Relaxed structures: MoB

The outermost plane of Mo on both faces of a (100) film of MoB was replaced by Fe, Ta or W. The film has 20 atoms in its cell. They relaxed, at the in-plane lattice that an earlier step gave it.

A (100) film of MoB, about 8 Å thick, relaxed in PBEsol (our DFT code):
20
Lattice="8.461 0 0 0 3.0695 0 0 0 19.261" pbc="T T F"
B 8.011 0.767 6.539
B 0.45 2.302 6.539
Mo 5.505 0.767 6.633
Mo 2.956 2.302 6.633
B 3.71 0.767 8.015
B 4.751 2.302 8.015
Mo 1.231 0.767 8.066
Mo 7.23 2.302 8.066
Mo 5.437 0.767 9.631
B 7.959 0.767 9.631
B 0.502 2.302 9.631
Mo 3.024 2.302 9.631
Mo 1.231 0.767 11.195
B 3.71 0.767 11.246
B 4.751 2.302 11.246
Mo 7.23 2.302 11.195
Mo 5.505 0.767 12.628
Mo 2.956 2.302 12.628
B 8.011 0.767 12.722
B 0.45 2.302 12.722

A (100) film of MoB, about 8 Å thick, relaxed in vdW-DF3-opt2 (Quantum ESPRESSO):
20
Lattice="8.461 0 0 0 3.0695 0 0 0 19.261" pbc="T T F"
B 8.018 0.767 6.506
B 0.443 2.302 6.506
Mo 5.51 0.767 6.602
Mo 2.951 2.302 6.602
B 3.713 0.767 8.001
B 4.748 2.302 8.001
Mo 1.233 0.767 8.057
Mo 7.228 2.302 8.057
Mo 5.442 0.767 9.631
B 7.96 0.767 9.631
B 0.501 2.302 9.631
Mo 3.019 2.302 9.631
Mo 1.233 0.767 11.204
Mo 7.228 2.302 11.204
B 3.713 0.767 11.261
B 4.748 2.302 11.261
Mo 5.51 0.767 12.659
Mo 2.951 2.302 12.659
B 8.018 0.767 12.755
B 0.443 2.302 12.755

A (100) film of MoB, about 8 Å thick, with Fe for the outermost Mo, spin-polarized, relaxed in PBEsol (our DFT code):
20
Lattice="8.461 0 0 0 3.0695 0 0 0 19.1821" pbc="T T F"
B 8.014 0.767 6.553
B 0.447 2.302 6.553
Fe 5.527 0.767 6.807
Fe 2.934 2.302 6.807
B 3.71 0.767 7.923
B 4.751 2.302 7.923
Mo 1.258 0.767 8.018
Mo 7.203 2.302 8.018
Mo 5.411 0.767 9.591
B 7.962 0.767 9.591
B 0.499 2.302 9.591
Mo 3.05 2.302 9.591
Mo 1.258 0.767 11.164
Mo 7.203 2.302 11.164
B 3.71 0.767 11.259
B 4.751 2.302 11.259
Fe 5.527 0.767 12.375
Fe 2.934 2.302 12.375
B 8.014 0.767 12.629
B 0.447 2.302 12.629

A (100) film of MoB, about 8 Å thick, with Ta for the outermost Mo, relaxed in PBEsol (our DFT code):
20
Lattice="8.461 0 0 0 3.0695 0 0 0 19.1821" pbc="T T F"
Ta 5.495 0.767 6.476
B 8.049 0.767 6.466
B 0.412 2.302 6.466
Ta 2.966 2.302 6.476
Mo 1.222 0.767 8.035
B 3.713 0.767 8.001
B 4.748 2.302 8.001
Mo 7.239 2.302 8.035
Mo 5.443 0.767 9.591
B 7.928 0.767 9.591
B 0.533 2.302 9.591
Mo 3.018 2.302 9.591
Mo 1.222 0.767 11.147
Mo 7.239 2.302 11.147
B 3.713 0.767 11.181
B 4.748 2.302 11.181
Ta 5.495 0.767 12.706
B 8.049 0.767 12.716
B 0.412 2.302 12.716
Ta 2.966 2.302 12.706

A (100) film of MoB, about 8 Å thick, with W for the outermost Mo, relaxed in PBEsol (our DFT code):
20
Lattice="8.461 0 0 0 3.0695 0 0 0 19.1821" pbc="T T F"
B 8 0.767 6.478
B 0.461 2.302 6.478
W 5.475 0.767 6.589
W 2.986 2.302 6.589
Mo 1.226 0.767 8.013
B 3.699 0.767 7.999
B 4.763 2.302 7.999
Mo 7.235 2.302 8.013
Mo 5.442 0.767 9.591
B 7.955 0.767 9.591
B 0.506 2.302 9.591
Mo 3.019 2.302 9.591
Mo 1.226 0.767 11.169
B 3.699 0.767 11.184
B 4.763 2.302 11.184
Mo 7.235 2.302 11.169
W 5.475 0.767 12.593
W 2.986 2.302 12.593
B 8 0.767 12.704
B 0.461 2.302 12.704

A (100) film of MoB, about 8 Å thick, with W for the outermost Mo, relaxed in vdW-DF3-opt2 (Quantum ESPRESSO):
20
Lattice="8.461 0 0 0 3.0695 0 0 0 19.1821" pbc="T T F"
B 8.006 0.767 6.444
B 0.455 2.302 6.444
W 5.482 0.767 6.558
W 2.979 2.302 6.558
Mo 1.228 0.767 8.005
B 3.7 0.767 7.982
B 4.761 2.302 7.982
Mo 7.233 2.302 8.005
Mo 5.446 0.767 9.591
B 7.955 0.767 9.591
B 0.506 2.302 9.591
Mo 3.015 2.302 9.591
Mo 1.228 0.767 11.177
B 3.7 0.767 11.2
B 4.761 2.302 11.2
Mo 7.233 2.302 11.177
W 5.482 0.767 12.624
W 2.979 2.302 12.624
B 8.006 0.767 12.738
B 0.455 2.302 12.738
